Relaxed structures: Cd3Hg2Se5

A uniaxial stress strained Cd3Hg2Se5 along [100]. Positive strain is tensile. Indices refer to the conventional cell of the ordered crystal (I-4m2). On the cubic axes of the simpler crystal in which Cd and Hg aren't told apart, [100] is of the type <110>. The atoms and the rest of the lattice relaxed, so that the only stress is the imposed one.

Cd3Hg2Se5 (I-4m2), relaxed in BLYP (VASP):
{"group": "I-4m2", "cell": {"a": 4.51, "c": 31.83}, "sites": [["Cd", "2b", 0, 0, 0.5], ["Cd", "4e", 0, 0, 0.0986], ["Hg", "4e", 0, 0, 0.301], ["Se", "2c", 0, 0.5, 0.25], ["Se", "4f", 0, 0.5, 0.0493], ["Se", "4f", 0, 0.5, 0.6477]]}

Cd3Hg2Se5 (I-4m2), relaxed in r2SCAN+SOC (our DFT code):
{"group": "I-4m2", "cell": {"a": 4.35, "c": 30.638}, "sites": [["Cd", "2a", 0, 0, 0], ["Cd", "4e", 0, 0, 0.4004], ["Hg", "4e", 0, 0, 0.1997], ["Se", "2d", 0, 0.5, 0.75], ["Se", "4f", 0, 0.5, 0.1493], ["Se", "4f", 0, 0.5, 0.5498]]}

Cd3Hg2Se5 (I-4m2), relaxed in HSE12 (our DFT code):
{"group": "I-4m2", "cell": {"a": 4.345, "c": 30.726}, "sites": [["Cd", "2b", 0, 0, 0.5], ["Cd", "4e", 0, 0, 0.0995], ["Hg", "4e", 0, 0, 0.3003], ["Se", "2c", 0, 0.5, 0.25], ["Se", "4f", 0, 0.5, 0.0498], ["Se", "4f", 0, 0.5, 0.6493]]}

Cd3Hg2Se5 (I-4m2), relaxed in LDA (CP2K):
{"group": "I-4m2", "cell": {"a": 4.29, "c": 30.199}, "sites": [["Cd", "2b", 0, 0, 0.5], ["Cd", "4e", 0, 0, 0.0994], ["Hg", "4e", 0, 0, 0.3005], ["Se", "2c", 0, 0.5, 0.25], ["Se", "4f", 0, 0.5, 0.0497], ["Se", "4f", 0, 0.5, 0.649]]}

Cd3Hg2Se5 (I-4m2), -2% uniaxial strain along [100], relaxed in r2SCAN (our DFT code):
{"group": "Imm2", "cell": {"a": 4.269, "b": 4.353, "c": 31.164}, "sites": [["Cd", "2b", 0, 0.5, 0.0997], ["Cd", "2b", 0, 0.5, 0.5004], ["Cd", "2b", 0, 0.5, 0.9011], ["Hg", "2b", 0, 0.5, 0.301], ["Hg", "2b", 0, 0.5, 0.6999], ["Se", "2a", 0, 0, 0.1483], ["Se", "2a", 0, 0, 0.3508], ["Se", "2a", 0, 0, 0.5492], ["Se", "2a", 0, 0, 0.7496], ["Se", "2a", 0, 0, 0.9499]]}

Cd3Hg2Se5 (I-4m2), -2% uniaxial strain along [100], relaxed in PBEsol (our DFT code):
{"group": "Imm2", "cell": {"a": 4.235, "b": 4.32, "c": 30.884}, "sites": [["Cd", "2b", 0, 0.5, 0.0996], ["Cd", "2b", 0, 0.5, 0.5004], ["Cd", "2b", 0, 0.5, 0.9012], ["Hg", "2b", 0, 0.5, 0.3011], ["Hg", "2b", 0, 0.5, 0.6999], ["Se", "2a", 0, 0, 0.1483], ["Se", "2a", 0, 0, 0.3508], ["Se", "2a", 0, 0, 0.5492], ["Se", "2a", 0, 0, 0.7496], ["Se", "2a", 0, 0, 0.9499]]}

Cd3Hg2Se5 (I-4m2), -2% uniaxial strain along [100], relaxed in HSE06 (our DFT code):
{"group": "Imm2", "cell": {"a": 4.268, "b": 4.353, "c": 31.216}, "sites": [["Cd", "2b", 0, 0.5, 0.0999], ["Cd", "2b", 0, 0.5, 0.5004], ["Cd", "2b", 0, 0.5, 0.9009], ["Hg", "2b", 0, 0.5, 0.3008], ["Hg", "2b", 0, 0.5, 0.7001], ["Se", "2a", 0, 0, 0.1488], ["Se", "2a", 0, 0, 0.3504], ["Se", "2a", 0, 0, 0.5493], ["Se", "2a", 0, 0, 0.7496], ["Se", "2a", 0, 0, 0.9498]]}

Cd3Hg2Se5 (I-4m2), -2% uniaxial strain along [100], relaxed in HSE12 (our DFT code):
{"group": "Imm2", "cell": {"a": 4.258, "b": 4.343, "c": 31.164}, "sites": [["Cd", "2a", 0, 0, 0.0999], ["Cd", "2a", 0, 0, 0.5004], ["Cd", "2a", 0, 0, 0.9008], ["Hg", "2a", 0, 0, 0.3008], ["Hg", "2a", 0, 0, 0.7001], ["Se", "2b", 0, 0.5, 0.1488], ["Se", "2b", 0, 0.5, 0.3503], ["Se", "2b", 0, 0.5, 0.5494], ["Se", "2b", 0, 0.5, 0.7496], ["Se", "2b", 0, 0.5, 0.9498]]}

Cd3Hg2Se5 (I-4m2), -2% uniaxial strain along [100], relaxed in LDA (CP2K):
{"group": "Imm2", "cell": {"a": 4.204, "b": 4.289, "c": 30.648}, "sites": [["Cd", "2b", 0, 0.5, 0.0998], ["Cd", "2b", 0, 0.5, 0.5004], ["Cd", "2b", 0, 0.5, 0.9011], ["Hg", "2b", 0, 0.5, 0.301], ["Hg", "2b", 0, 0.5, 0.7], ["Se", "2a", 0, 0, 0.1485], ["Se", "2a", 0, 0, 0.3506], ["Se", "2a", 0, 0, 0.5492], ["Se", "2a", 0, 0, 0.7496], ["Se", "2a", 0, 0, 0.9499]]}

Cd3Hg2Se5 (I-4m2), -1% uniaxial strain along [100], relaxed in r2SCAN (our DFT code):
{"group": "Imm2", "cell": {"a": 4.313, "b": 4.354, "c": 30.934}, "sites": [["Cd", "2a", 0, 0, 0.0995], ["Cd", "2a", 0, 0, 0.5002], ["Cd", "2a", 0, 0, 0.9009], ["Hg", "2a", 0, 0, 0.3008], ["Hg", "2a", 0, 0, 0.6997], ["Se", "2b", 0, 0.5, 0.1485], ["Se", "2b", 0, 0.5, 0.351], ["Se", "2b", 0, 0.5, 0.5494], ["Se", "2b", 0, 0.5, 0.7498], ["Se", "2b", 0, 0.5, 0.9502]]}

Cd3Hg2Se5 (I-4m2), -1% uniaxial strain along [100], relaxed in PBEsol (our DFT code):
{"group": "Imm2", "cell": {"a": 4.278, "b": 4.321, "c": 30.658}, "sites": [["Cd", "2a", 0, 0, 0.0994], ["Cd", "2a", 0, 0, 0.5002], ["Cd", "2a", 0, 0, 0.901], ["Hg", "2a", 0, 0, 0.3008], ["Hg", "2a", 0, 0, 0.6997], ["Se", "2b", 0, 0.5, 0.1485], ["Se", "2b", 0, 0.5, 0.351], ["Se", "2b", 0, 0.5, 0.5494], ["Se", "2b", 0, 0.5, 0.7498], ["Se", "2b", 0, 0.5, 0.9502]]}

Cd3Hg2Se5 (I-4m2), -1% uniaxial strain along [100], relaxed in HSE06 (our DFT code):
{"group": "Imm2", "cell": {"a": 4.311, "b": 4.354, "c": 30.999}, "sites": [["Cd", "2b", 0, 0.5, 0.0997], ["Cd", "2b", 0, 0.5, 0.5002], ["Cd", "2b", 0, 0.5, 0.9007], ["Hg", "2b", 0, 0.5, 0.3006], ["Hg", "2b", 0, 0.5, 0.6999], ["Se", "2a", 0, 0, 0.149], ["Se", "2a", 0, 0, 0.3506], ["Se", "2a", 0, 0, 0.5496], ["Se", "2a", 0, 0, 0.7498], ["Se", "2a", 0, 0, 0.95]]}

Cd3Hg2Se5 (I-4m2), -1% uniaxial strain along [100], relaxed in HSE12 (our DFT code):
{"group": "Imm2", "cell": {"a": 4.301, "b": 4.343, "c": 30.948}, "sites": [["Cd", "2a", 0, 0, 0.0997], ["Cd", "2a", 0, 0, 0.5002], ["Cd", "2a", 0, 0, 0.9006], ["Hg", "2a", 0, 0, 0.3006], ["Hg", "2a", 0, 0, 0.6999], ["Se", "2b", 0, 0.5, 0.1491], ["Se", "2b", 0, 0.5, 0.3505], ["Se", "2b", 0, 0.5, 0.5496], ["Se", "2b", 0, 0.5, 0.7498], ["Se", "2b", 0, 0.5, 0.95]]}

Cd3Hg2Se5 (I-4m2), -1% uniaxial strain along [100], relaxed in LDA (CP2K):
{"group": "Imm2", "cell": {"a": 4.247, "b": 4.289, "c": 30.427}, "sites": [["Cd", "2a", 0, 0, 0.0996], ["Cd", "2a", 0, 0, 0.5002], ["Cd", "2a", 0, 0, 0.9008], ["Hg", "2a", 0, 0, 0.3007], ["Hg", "2a", 0, 0, 0.6998], ["Se", "2b", 0, 0.5, 0.1488], ["Se", "2b", 0, 0.5, 0.3508], ["Se", "2b", 0, 0.5, 0.5494], ["Se", "2b", 0, 0.5, 0.7498], ["Se", "2b", 0, 0.5, 0.9501]]}

Cd3Hg2Se5 (I-4m2), +1% uniaxial strain along [100], relaxed in r2SCAN (our DFT code):
{"group": "Imm2", "cell": {"a": 4.359, "b": 4.4, "c": 30.453}, "sites": [["Cd", "2a", 0, 0, 0.0995], ["Cd", "2a", 0, 0, 0.5002], ["Cd", "2a", 0, 0, 0.9009], ["Hg", "2a", 0, 0, 0.3008], ["Hg", "2a", 0, 0, 0.6997], ["Se", "2b", 0, 0.5, 0.1485], ["Se", "2b", 0, 0.5, 0.3511], ["Se", "2b", 0, 0.5, 0.5494], ["Se", "2b", 0, 0.5, 0.7498], ["Se", "2b", 0, 0.5, 0.9502]]}

Cd3Hg2Se5 (I-4m2), +1% uniaxial strain along [100], relaxed in PBEsol (our DFT code):
{"group": "Imm2", "cell": {"a": 4.323, "b": 4.365, "c": 30.192}, "sites": [["Cd", "2b", 0, 0.5, 0.0994], ["Cd", "2b", 0, 0.5, 0.5002], ["Cd", "2b", 0, 0.5, 0.901], ["Hg", "2b", 0, 0.5, 0.3008], ["Hg", "2b", 0, 0.5, 0.6997], ["Se", "2a", 0, 0, 0.1485], ["Se", "2a", 0, 0, 0.351], ["Se", "2a", 0, 0, 0.5494], ["Se", "2a", 0, 0, 0.7498], ["Se", "2a", 0, 0, 0.9502]]}

Cd3Hg2Se5 (I-4m2), +1% uniaxial strain along [100], relaxed in HSE06 (our DFT code):
{"group": "Imm2", "cell": {"a": 4.357, "b": 4.398, "c": 30.551}, "sites": [["Cd", "2a", 0, 0, 0.0997], ["Cd", "2a", 0, 0, 0.5002], ["Cd", "2a", 0, 0, 0.9007], ["Hg", "2a", 0, 0, 0.3006], ["Hg", "2a", 0, 0, 0.6998], ["Se", "2b", 0, 0.5, 0.149], ["Se", "2b", 0, 0.5, 0.3506], ["Se", "2b", 0, 0.5, 0.5496], ["Se", "2b", 0, 0.5, 0.7498], ["Se", "2b", 0, 0.5, 0.95]]}

Cd3Hg2Se5 (I-4m2), +1% uniaxial strain along [100], relaxed in HSE12 (our DFT code):
{"group": "Imm2", "cell": {"a": 4.346, "b": 4.388, "c": 30.501}, "sites": [["Cd", "2b", 0, 0.5, 0.0997], ["Cd", "2b", 0, 0.5, 0.5002], ["Cd", "2b", 0, 0.5, 0.9006], ["Hg", "2b", 0, 0.5, 0.3006], ["Hg", "2b", 0, 0.5, 0.6999], ["Se", "2a", 0, 0, 0.149], ["Se", "2a", 0, 0, 0.3506], ["Se", "2a", 0, 0, 0.5496], ["Se", "2a", 0, 0, 0.7498], ["Se", "2a", 0, 0, 0.95]]}

Cd3Hg2Se5 (I-4m2), +1% uniaxial strain along [100], relaxed in LDA (CP2K):
{"group": "Imm2", "cell": {"a": 4.291, "b": 4.332, "c": 29.963}, "sites": [["Cd", "2b", 0, 0.5, 0.0996], ["Cd", "2b", 0, 0.5, 0.5002], ["Cd", "2b", 0, 0.5, 0.9008], ["Hg", "2b", 0, 0.5, 0.3007], ["Hg", "2b", 0, 0.5, 0.6998], ["Se", "2a", 0, 0, 0.1488], ["Se", "2a", 0, 0, 0.3508], ["Se", "2a", 0, 0, 0.5495], ["Se", "2a", 0, 0, 0.7498], ["Se", "2a", 0, 0, 0.9501]]}

Cd3Hg2Se5 (I-4m2), +2% uniaxial strain along [100], relaxed in r2SCAN (our DFT code):
{"group": "Imm2", "cell": {"a": 4.362, "b": 4.443, "c": 30.202}, "sites": [["Cd", "2a", 0, 0, 0.0996], ["Cd", "2a", 0, 0, 0.5004], ["Cd", "2a", 0, 0, 0.9011], ["Hg", "2a", 0, 0, 0.301], ["Hg", "2a", 0, 0, 0.6999], ["Se", "2b", 0, 0.5, 0.1483], ["Se", "2b", 0, 0.5, 0.3509], ["Se", "2b", 0, 0.5, 0.5492], ["Se", "2b", 0, 0.5, 0.7496], ["Se", "2b", 0, 0.5, 0.95]]}

Cd3Hg2Se5 (I-4m2), +2% uniaxial strain along [100], relaxed in PBEsol (our DFT code):
{"group": "Imm2", "cell": {"a": 4.327, "b": 4.408, "c": 29.939}, "sites": [["Cd", "2a", 0, 0, 0.0996], ["Cd", "2a", 0, 0, 0.5004], ["Cd", "2a", 0, 0, 0.9012], ["Hg", "2a", 0, 0, 0.301], ["Hg", "2a", 0, 0, 0.6999], ["Se", "2b", 0, 0.5, 0.1483], ["Se", "2b", 0, 0.5, 0.3508], ["Se", "2b", 0, 0.5, 0.5492], ["Se", "2b", 0, 0.5, 0.7496], ["Se", "2b", 0, 0.5, 0.95]]}

Cd3Hg2Se5 (I-4m2), +2% uniaxial strain along [100], relaxed in BLYP (VASP):
{"group": "Imm2", "cell": {"a": 4.514, "b": 4.6, "c": 31.392}, "sites": [["Cd", "2a", 0, 0, 0.0989], ["Cd", "2a", 0, 0, 0.5003], ["Cd", "2a", 0, 0, 0.9017], ["Hg", "2a", 0, 0, 0.3014], ["Hg", "2a", 0, 0, 0.6993], ["Se", "2b", 0, 0.5, 0.1474], ["Se", "2b", 0, 0.5, 0.352], ["Se", "2b", 0, 0.5, 0.549], ["Se", "2b", 0, 0.5, 0.7497], ["Se", "2b", 0, 0.5, 0.9504]]}

Cd3Hg2Se5 (I-4m2), +2% uniaxial strain along [100], relaxed in MS1 (VASP):
{"group": "Imm2", "cell": {"a": 4.367, "b": 4.452, "c": 30.314}, "sites": [["Cd", "2a", 0, 0, 0.1001], ["Cd", "2a", 0, 0, 0.5003], ["Cd", "2a", 0, 0, 0.9005], ["Hg", "2a", 0, 0, 0.3007], ["Hg", "2a", 0, 0, 0.7004], ["Se", "2b", 0, 0.5, 0.1493], ["Se", "2b", 0, 0.5, 0.35], ["Se", "2b", 0, 0.5, 0.5494], ["Se", "2b", 0, 0.5, 0.7497], ["Se", "2b", 0, 0.5, 0.9496]]}

Cd3Hg2Se5 (I-4m2), +2% uniaxial strain along [100], relaxed in r2SCAN+SOC (our DFT code):
{"group": "Imm2", "cell": {"a": 4.355, "b": 4.437, "c": 30.148}, "sites": [["Cd", "2a", 0, 0, 0.1], ["Cd", "2a", 0, 0, 0.5004], ["Cd", "2a", 0, 0, 0.9008], ["Hg", "2a", 0, 0, 0.3008], ["Hg", "2a", 0, 0, 0.7002], ["Se", "2b", 0, 0.5, 0.1488], ["Se", "2b", 0, 0.5, 0.3503], ["Se", "2b", 0, 0.5, 0.5494], ["Se", "2b", 0, 0.5, 0.7496], ["Se", "2b", 0, 0.5, 0.9498]]}

Cd3Hg2Se5 (I-4m2), +2% uniaxial strain along [100], relaxed in HSE06 (our DFT code):
{"group": "Imm2", "cell": {"a": 4.359, "b": 4.442, "c": 30.319}, "sites": [["Cd", "2a", 0, 0, 0.0999], ["Cd", "2a", 0, 0, 0.5004], ["Cd", "2a", 0, 0, 0.9009], ["Hg", "2a", 0, 0, 0.3008], ["Hg", "2a", 0, 0, 0.7], ["Se", "2b", 0, 0.5, 0.1488], ["Se", "2b", 0, 0.5, 0.3504], ["Se", "2b", 0, 0.5, 0.5494], ["Se", "2b", 0, 0.5, 0.7496], ["Se", "2b", 0, 0.5, 0.9498]]}

Cd3Hg2Se5 (I-4m2), +2% uniaxial strain along [100], relaxed in HSE12 (our DFT code):
{"group": "Imm2", "cell": {"a": 4.349, "b": 4.432, "c": 30.269}, "sites": [["Cd", "2b", 0, 0.5, 0.0999], ["Cd", "2b", 0, 0.5, 0.5004], ["Cd", "2b", 0, 0.5, 0.9008], ["Hg", "2b", 0, 0.5, 0.3008], ["Hg", "2b", 0, 0.5, 0.7001], ["Se", "2a", 0, 0, 0.1488], ["Se", "2a", 0, 0, 0.3504], ["Se", "2a", 0, 0, 0.5494], ["Se", "2a", 0, 0, 0.7496], ["Se", "2a", 0, 0, 0.9498]]}

Cd3Hg2Se5 (I-4m2), +2% uniaxial strain along [100], relaxed in LDA (CP2K):
{"group": "Imm2", "cell": {"a": 4.294, "b": 4.375, "c": 29.717}, "sites": [["Cd", "2b", 0, 0.5, 0.0998], ["Cd", "2b", 0, 0.5, 0.5004], ["Cd", "2b", 0, 0.5, 0.901], ["Hg", "2b", 0, 0.5, 0.301], ["Hg", "2b", 0, 0.5, 0.7], ["Se", "2a", 0, 0, 0.1486], ["Se", "2a", 0, 0, 0.3506], ["Se", "2a", 0, 0, 0.5493], ["Se", "2a", 0, 0, 0.7496], ["Se", "2a", 0, 0, 0.9499]]}

Cd3Hg2Se5 (I-4m2), +2% uniaxial strain along [100], other dimensions held, relaxed in r2SCAN (our DFT code):
{"group": "Imm2", "cell": {"a": 4.356, "b": 4.443, "c": 30.697}, "sites": [["Cd", "2a", 0, 0, 0.0997], ["Cd", "2a", 0, 0, 0.5004], ["Cd", "2a", 0, 0, 0.9011], ["Hg", "2a", 0, 0, 0.301], ["Hg", "2a", 0, 0, 0.6999], ["Se", "2b", 0, 0.5, 0.1483], ["Se", "2b", 0, 0.5, 0.3509], ["Se", "2b", 0, 0.5, 0.5492], ["Se", "2b", 0, 0.5, 0.7496], ["Se", "2b", 0, 0.5, 0.95]]}

Cd3Hg2Se5 (I-4m2), +2% uniaxial strain along [100], other dimensions held, relaxed in PBEsol (our DFT code):
{"group": "Imm2", "cell": {"a": 4.321, "b": 4.408, "c": 30.432}, "sites": [["Cd", "2b", 0, 0.5, 0.0996], ["Cd", "2b", 0, 0.5, 0.5004], ["Cd", "2b", 0, 0.5, 0.9012], ["Hg", "2b", 0, 0.5, 0.301], ["Hg", "2b", 0, 0.5, 0.6999], ["Se", "2a", 0, 0, 0.1484], ["Se", "2a", 0, 0, 0.3508], ["Se", "2a", 0, 0, 0.5492], ["Se", "2a", 0, 0, 0.7496], ["Se", "2a", 0, 0, 0.95]]}

Cd3Hg2Se5 (I-4m2), +2% uniaxial strain along [100], other dimensions held, relaxed in HSE06 (our DFT code):
{"group": "Imm2", "cell": {"a": 4.355, "b": 4.442, "c": 30.778}, "sites": [["Cd", "2a", 0, 0, 0.0999], ["Cd", "2a", 0, 0, 0.5004], ["Cd", "2a", 0, 0, 0.9008], ["Hg", "2a", 0, 0, 0.3008], ["Hg", "2a", 0, 0, 0.7001], ["Se", "2b", 0, 0.5, 0.1488], ["Se", "2b", 0, 0.5, 0.3504], ["Se", "2b", 0, 0.5, 0.5494], ["Se", "2b", 0, 0.5, 0.7496], ["Se", "2b", 0, 0.5, 0.9498]]}

Cd3Hg2Se5 (I-4m2), +2% uniaxial strain along [100], other dimensions held, relaxed in HSE12 (our DFT code):
{"group": "Imm2", "cell": {"a": 4.345, "b": 4.432, "c": 30.726}, "sites": [["Cd", "2b", 0, 0.5, 0.0999], ["Cd", "2b", 0, 0.5, 0.5004], ["Cd", "2b", 0, 0.5, 0.9008], ["Hg", "2b", 0, 0.5, 0.3008], ["Hg", "2b", 0, 0.5, 0.7001], ["Se", "2a", 0, 0, 0.1489], ["Se", "2a", 0, 0, 0.3503], ["Se", "2a", 0, 0, 0.5494], ["Se", "2a", 0, 0, 0.7496], ["Se", "2a", 0, 0, 0.9498]]}

Cd3Hg2Se5 (I-4m2), +2% uniaxial strain along [100], other dimensions held, relaxed in LDA (CP2K):
{"group": "Imm2", "cell": {"a": 4.289, "b": 4.375, "c": 30.198}, "sites": [["Cd", "2a", 0, 0, 0.0998], ["Cd", "2a", 0, 0, 0.5004], ["Cd", "2a", 0, 0, 0.901], ["Hg", "2a", 0, 0, 0.3009], ["Hg", "2a", 0, 0, 0.7], ["Se", "2b", 0, 0.5, 0.1486], ["Se", "2b", 0, 0.5, 0.3505], ["Se", "2b", 0, 0.5, 0.5493], ["Se", "2b", 0, 0.5, 0.7496], ["Se", "2b", 0, 0.5, 0.9499]]}
